Relaxed structures: YbNi2B2C

The amount of Fe in YbNi2B2C was varied, by putting it in place of one Ni atom in cells of 30 and 12 atoms. In each cell the atoms and the lattice relaxed.

YbNi2B2C (I4/mmm), relaxed in optB88-vdW (VASP):
{"group": "I4/mmm", "cell": {"a": 3.587, "c": 10.038}, "sites": [["B", "4e", 0, 0, 0.3548], ["C", "2b", 0, 0, 0.5], ["Ni", "4d", 0, 0.5, 0.25], ["Yb", "2a", 0, 0, 0]]}

YbNi2B2C (I4/mmm), relaxed in r2SCAN+SOC (our DFT code):
{"group": "I4/mmm", "cell": {"a": 3.486, "c": 10.393}, "sites": [["B", "4e", 0, 0, 0.3574], ["C", "2b", 0, 0, 0.5], ["Ni", "4d", 0, 0.5, 0.25], ["Yb", "2a", 0, 0, 0]]}

YbNi2B2C (I4/mmm), relaxed in HSEsol (our DFT code):
{"group": "I4/mmm", "cell": {"a": 3.555, "c": 9.877}, "sites": [["B", "4e", 0, 0, 0.3512], ["C", "2b", 0, 0, 0.5], ["Ni", "4d", 0, 0.5, 0.25], ["Yb", "2a", 0, 0, 0]]}

Fe substituting for Ni in YbNi2B2C (I4/mmm), 10% Fe, relaxed in r2SCAN (our DFT code) (doubtful):
{"group": "I-4", "cell": {"a": 7.829, "c": 10.32}, "sites": [["B", "4e", 0, 0, 0.3564], ["B", "8g", 0.0957, 0.6904, 0.1427], ["B", "8g", 0.0997, 0.7018, 0.8553], ["C", "2b", 0, 0, 0.5], ["C", "8g", 0.1011, 0.7025, 0.9985], ["Fe", "2c", 0, 0.5, 0.25], ["Ni", "2d", 0, 0.5, 0.75], ["Ni", "8g", 0.0998, 0.1981, 0.2505], ["Ni", "8g", 0.1024, 0.1992, 0.7503], ["Yb", "2a", 0, 0, 0], ["Yb", "8g", 0.0988, 0.6989, 0.5003]]}

Fe substituting for Ni in YbNi2B2C (I4/mmm), 10% Fe, relaxed in PBEsol (our DFT code):
{"group": "I-4", "cell": {"a": 7.771, "c": 10.302}, "sites": [["B", "4e", 0, 0, 0.356], ["B", "8g", 0.0961, 0.6914, 0.1431], ["B", "8g", 0.0997, 0.7016, 0.8548], ["C", "2b", 0, 0, 0.5], ["C", "8g", 0.1013, 0.7027, 0.9985], ["Fe", "2c", 0, 0.5, 0.25], ["Ni", "2d", 0, 0.5, 0.75], ["Ni", "8g", 0.0998, 0.1983, 0.2505], ["Ni", "8g", 0.1023, 0.1993, 0.7504], ["Yb", "2a", 0, 0, 0], ["Yb", "8g", 0.0986, 0.6987, 0.4998]]}

Fe substituting for Ni in YbNi2B2C (I4/mmm), 10% Fe, relaxed in r2SCAN+SOC (our DFT code):
{"group": "I-4", "cell": {"a": 7.804, "c": 10.364}, "sites": [["B", "4e", 0, 0, 0.3568], ["B", "8g", 0.0957, 0.6904, 0.1422], ["B", "8g", 0.0997, 0.7019, 0.8558], ["C", "2b", 0, 0, 0.5], ["C", "8g", 0.1011, 0.7023, 0.9984], ["Fe", "2c", 0, 0.5, 0.25], ["Ni", "2d", 0, 0.5, 0.75], ["Ni", "8g", 0.0998, 0.198, 0.2506], ["Ni", "8g", 0.1025, 0.1993, 0.7503], ["Yb", "2a", 0, 0, 0], ["Yb", "8g", 0.0989, 0.6989, 0.5002]]}

Fe substituting for Ni in YbNi2B2C (I4/mmm), 10% Fe, relaxed in HSE06 (our DFT code):
{"group": "I-4", "cell": {"a": 8.027, "c": 9.934}, "sites": [["B", "4e", 0, 0, 0.3518], ["B", "8g", 0.0939, 0.6874, 0.1466], ["B", "8g", 0.1003, 0.7013, 0.8502], ["C", "2b", 0, 0, 0.5], ["C", "8g", 0.1009, 0.7025, 0.9975], ["Fe", "2c", 0, 0.5, 0.25], ["Ni", "2d", 0, 0.5, 0.75], ["Ni", "8g", 0.1, 0.1989, 0.2504], ["Ni", "8g", 0.1021, 0.1981, 0.7509], ["Yb", "2a", 0, 0, 0], ["Yb", "8g", 0.0987, 0.699, 0.5008]]}

Fe substituting for Ni in YbNi2B2C (I4/mmm), 10% Fe, relaxed in HSEsol (our DFT code):
{"group": "I-4", "cell": {"a": 7.941, "c": 9.886}, "sites": [["B", "4e", 0, 0, 0.3512], ["B", "8g", 0.0943, 0.6882, 0.1471], ["B", "8g", 0.1003, 0.7012, 0.8495], ["C", "2b", 0, 0, 0.5], ["C", "8g", 0.1011, 0.7029, 0.9974], ["Fe", "2c", 0, 0.5, 0.25], ["Ni", "2d", 0, 0.5, 0.75], ["Ni", "8g", 0.1, 0.1988, 0.2505], ["Ni", "8g", 0.1023, 0.1981, 0.7511], ["Yb", "2a", 0, 0, 0], ["Yb", "8g", 0.0986, 0.6989, 0.5006]]}

Fe substituting for Ni in YbNi2B2C (I4/mmm), 25% Fe, relaxed in r2SCAN (our DFT code) (doubtful):
12
Lattice="-3.4991 3.4991 0 3.5028 3.5028 0 1.7514 1.7514 -5.1633" pbc="T T T"
B -0.076 3.498 -3.678
B 0.081 7.005 -3.678
Ni 0.001 1.75 -2.582
Fe -1.749 3.5 -2.582
Ni 1.752 3.502 -2.582
Ni 0.003 5.251 -2.582
B -1.751 5.173 -1.485
B 1.756 5.33 -1.485
C -1.732 1.732 0
C 1.734 1.769 0
Yb -3.49 3.49 0
Yb -0.008 3.511 0

Fe substituting for Ni in YbNi2B2C (I4/mmm), 25% Fe, relaxed in PBEsol (our DFT code):
12
Lattice="-3.4746 3.4746 0 3.4779 3.4779 0 1.739 1.739 -5.152" pbc="T T T"
B -0.066 3.472 -3.665
B 0.071 6.956 -3.665
Ni 0.001 1.738 -2.576
Fe -1.736 3.475 -2.576
Ni 1.74 3.477 -2.576
Ni 0.003 5.214 -2.576
B -1.739 5.146 -1.487
B 1.744 5.283 -1.487
C -1.718 1.718 0
C 1.719 1.759 0
Yb -3.463 3.463 0
Yb -0.01 3.488 0

Fe substituting for Ni in YbNi2B2C (I4/mmm), 25% Fe, relaxed in optB88-vdW (VASP):
12
Lattice="-3.5742 3.5742 0 3.5752 3.5752 0 1.7876 1.7876 -5.0703" pbc="T T T"
B -0.076 3.572 -3.611
B 0.077 7.152 -3.611
Ni 0 1.787 -2.535
Fe -1.787 3.574 -2.535
Ni 1.788 3.575 -2.535
Ni 0.001 5.362 -2.535
B -1.789 5.285 -1.459
B 1.79 5.439 -1.459
C -1.779 1.779 0
C 1.779 1.796 0
Yb -3.572 3.572 0
Yb -0.002 3.577 0

Fe substituting for Ni in YbNi2B2C (I4/mmm), 25% Fe, relaxed in r2SCAN+SOC (our DFT code):
12
Lattice="-3.4929 3.4929 0 3.4952 3.4952 0 1.7476 1.7476 -5.1747" pbc="T T T"
B -0.076 3.491 -3.688
B 0.08 6.991 -3.688
Ni 0.001 1.747 -2.587
Fe -1.746 3.493 -2.587
Ni 1.748 3.495 -2.587
Ni 0.002 5.241 -2.587
B -1.748 5.163 -1.487
B 1.752 5.319 -1.487
C -1.728 1.728 0
C 1.73 1.766 0
Yb -3.483 3.483 0
Yb -0.009 3.504 0

Fe substituting for Ni in YbNi2B2C (I4/mmm), 25% Fe, relaxed in HSE06 (our DFT code):
12
Lattice="-3.5674 3.5674 0 3.5757 3.5757 0 1.7879 1.7879 -5.0078" pbc="T T T"
B -0.105 3.57 -3.534
B 0.117 7.145 -3.534
Ni 0.002 1.786 -2.504
Fe -1.782 3.569 -2.504
Ni 1.79 3.574 -2.504
Ni 0.006 5.357 -2.504
B -1.781 5.246 -1.474
B 1.794 5.468 -1.474
C -1.769 1.769 0
C 1.773 1.803 0
Yb -3.561 3.561 0
Yb -0.002 3.578 0

Fe substituting for Ni in YbNi2B2C (I4/mmm), 25% Fe, relaxed in HSEsol (our DFT code):
12
Lattice="-3.5309 3.5309 0 3.5398 3.5398 0 1.7699 1.7699 -4.9808" pbc="T T T"
B -0.096 3.533 -3.508
B 0.11 7.073 -3.508
Ni 0.002 1.768 -2.49
Fe -1.763 3.533 -2.49
Ni 1.772 3.538 -2.49
Ni 0.007 5.303 -2.49
B -1.764 5.2 -1.473
B 1.777 5.406 -1.473
C -1.748 1.748 0
C 1.752 1.788 0
Yb -3.523 3.523 0
Yb -0.004 3.544 0
